Crystal record: ZrRhPdCu (Pmmm)

The starting structure is a calculated one from the Alexandria database (agm005184570).

Method
Structure relaxed by r2SCAN in a DFT program. Relaxed separately: PBEsol.

Computing times, on virtual CPUs of a shared AMD EPYC server
Method | k-points | One run
r2SCAN | 10×10×9 | 42 s on 1 CPU
PBEsol | 10×10×9 | 37 s on 1 CPU
r2SCAN+D3(BJ)-ATM | 10×10×9 | 26 s on 1 CPU
HSE06 | 8×8×7 | 70 s on 2 CPUs
One run is the wall time to compute the 4-atom cell from scratch, at fixed geometry with those k-points, plus any analysis of its bands, orbitals and charges, which differs between methods.

The plasma energy is the unscreened one, from the bands' slopes on the Fermi surface, which was sampled on a fine grid of its own, and not on the k-mesh. It is not the plasmon's energy, which is shifted by transitions between bands. Among metals that have been measured, Drude fits to optical data mostly come within 10% of such values for simple and noble metals. They are up to about 40% lower for transition metals and their compounds, and lower still for strongly correlated ones. The mean over directions is a root mean square. The resistivity is only the part that phonons cause in a perfect, ordered crystal, by the Boltzmann equation with harmonic phonons and no thermal expansion. In tests, half of 74 compounds measured 1.1 to 2 times r2SCAN's value, or 1.2 to 2.1 times PBEsol's, in part from their defects. A quarter measured more, carbides often several times as much, and a few about a third less than was computed. The mean over directions is the inverse of the mean conductivity, and is near a polycrystal's value.

Structure
data_ZrRhPdCu
_symmetry_space_group_name_H-M 'Pmmm'
_symmetry_Int_Tables_number 47
_cell_length_a 3.672
_cell_length_b 3.931
_cell_length_c 4.172
_cell_angle_alpha 90
_cell_angle_beta 90
_cell_angle_gamma 90
loop_
_atom_site_label
_atom_site_fract_x
_atom_site_fract_y
_atom_site_fract_z
Cu1 0 0.5 0.5
Zr1 0 0 0
Rh1 0.5 0.5 0
Pd1 0.5 0 0.5

Properties
Property | Method and value
Formation energy (eV/atom) | r2SCAN gives −0.663, PBEsol gives −0.646
Volume per atom (Å³) | r2SCAN gives 15.06, PBEsol gives 14.76
Resistivity from phonons at 300 K (mean over directions), in μΩ cm | r2SCAN gives 15.5, PBEsol gives 14.0
Drude plasma energy (mean over directions), in eV | r2SCAN gives 2.89, PBEsol gives 2.87

It has no band gap in r2SCAN. It has none in HSE06 either.

Stability
At 0 K, r2SCAN finds no imaginary vibration in a supercell of 144 atoms.